Ir2Rh4Al3Cd3 (Pmmm)

This crystal was built from IrRh2Ga3 (P4/mmm) by making a 1 + 1 superlattice of Ga and Al (100) planes, then replacing Ga by Cd.

Our DFT code relaxed the cell in r2SCAN, with our DFT code's soft PAW datasets, plane waves to 500 eV, Gaussian smearing of 0.1 eV. That geometry also served for the hybrid HSE03+SOC (our DFT code). A copy was also relaxed with the hybrid HSE06 (our DFT code) and PBEsol (our DFT code).

Computing times, on virtual CPUs of a shared AMD EPYC server
Method | k-points | One run
r2SCAN (our DFT code) | 11×5×4 | 1.7 min on 1 CPU
PBEsol (our DFT code) | 11×5×4 | 64 s on 1 CPU
TASK (VASP) | 11×5×4 | not given
r2SCAN+SOC (our DFT code) | 11×5×4 | 59 s on 4 CPUs
HSE03+SOC (our DFT code) | 10×5×4 | 4.4 min on 16 CPUs
HSE06 (our DFT code) | 10×5×4 | 96 s on 8 CPUs
One run is the wall time to compute the 12-atom cell from scratch, at fixed geometry with those k-points, plus any analysis of its bands, orbitals and charges, which differs between methods.

HSE06 tends to make a metal's bands too wide and its moments too large, so a GGA is often nearer to measurement. HSE03+SOC tends to make a metal's bands too wide and its moments too large, so a GGA is often nearer to measurement. HSE03 is the screened hybrid HSE with about the range that was first printed for it, which is shorter than HSE06's. The density of states is a broadened average over interpolated bands, and can be 20% or more from the value at the Fermi level itself.

data_Ir2Rh4Al3Cd3
_symmetry_space_group_name_H-M 'Pmmm'
_symmetry_Int_Tables_number 47
_cell_length_a 3.017
_cell_length_b 6.51
_cell_length_c 9.04
_cell_angle_alpha 90
_cell_angle_beta 90
_cell_angle_gamma 90
loop_
_atom_site_label
_atom_site_fract_x
_atom_site_fract_y
_atom_site_fract_z
Al1 0.5 0.5 0.5
Cd1 0.5 0 0.5
Al2 0.5 0.5 0.1671
Cd2 0.5 0 0.169
Rh1 0 0.2804 0.3344
Ir1 0 0.28 0

At 0 K, PBEsol finds no imaginary vibration at the zone centre.

Property | Method and value
Formation energy (eV/atom) | r2SCAN gives −0.611, HSE06 gives −0.740, PBEsol gives −0.538
Volume per atom (Å³) | r2SCAN gives 14.79, HSE06 gives 14.73, PBEsol gives 14.61
Bulk modulus (GPa) | PBEsol gives 191
Density of states within 0.4 eV of E_F (states/eV per atom) | r2SCAN gives 0.35, HSE06 gives 0.25, PBEsol gives 0.41, HSE03+SOC gives 0.27
Shear modulus (GPa) | PBEsol gives 88
Debye temperature from elasticity (K) | PBEsol gives 376
Highest phonon at Γ (cm⁻¹) | PBEsol gives 358

It has no band gap in r2SCAN, and the states at the Fermi level are mainly Rh d and Ir d. It has none in HSE03+SOC or HSE06 either.